Relaxed structures: VNi2

Films of VNi2 with (001) faces were cut to different thicknesses. Each has the bulk's composition, and bare surfaces. The in-plane lattice was held at the bulk's, and all atoms relaxed.

The (001) surface of VNi2 (Immm), 3.8 Å film, relaxed in PBE (SIESTA):
3
Lattice="2.5381 0 0 0 3.5609 0 0 0 15.5182" pbc="T T F"
Ni 0 0 6.482
V 1.269 1.78 7.759
Ni 0 0 9.036

The (001) surface of VNi2 (Immm), 7.5 Å film, relaxed in PBE (SIESTA):
6
Lattice="2.5381 0 0 0 3.5609 0 0 0 19.2693" pbc="T T F"
Ni 0 0 6.522
V 1.269 1.78 7.757
Ni 0 0 9.033
Ni 1.269 1.78 10.236
V 0 0 11.512
Ni 1.269 1.78 12.747

The (001) surface of VNi2 (Immm), 11.3 Å film, relaxed in PBE (SIESTA):
9
Lattice="2.5381 0 0 0 3.5609 0 0 0 23.0203" pbc="T T F"
Ni 0 0 6.496
V 1.269 1.78 7.725
Ni 0 0 9.008
Ni 1.269 1.78 10.236
V 0 0 11.51
Ni 1.269 1.78 12.785
Ni 0 0 14.013
V 1.269 1.78 15.295
Ni 0 0 16.524

The (001) surface of VNi2 (Immm), 15.0 Å film, relaxed in PBE (SIESTA):
12
Lattice="2.5381 0 0 0 3.5609 0 0 0 26.7714" pbc="T T F"
Ni 0 0 6.472
V 1.269 1.78 7.697
Ni 0 0 8.979
Ni 1.269 1.78 10.207
V 0 0 11.48
Ni 1.269 1.78 12.755
Ni 0 0 14.016
V 1.269 1.78 15.292
Ni 0 0 16.564
Ni 1.269 1.78 17.792
V 0 0 19.075
Ni 1.269 1.78 20.3
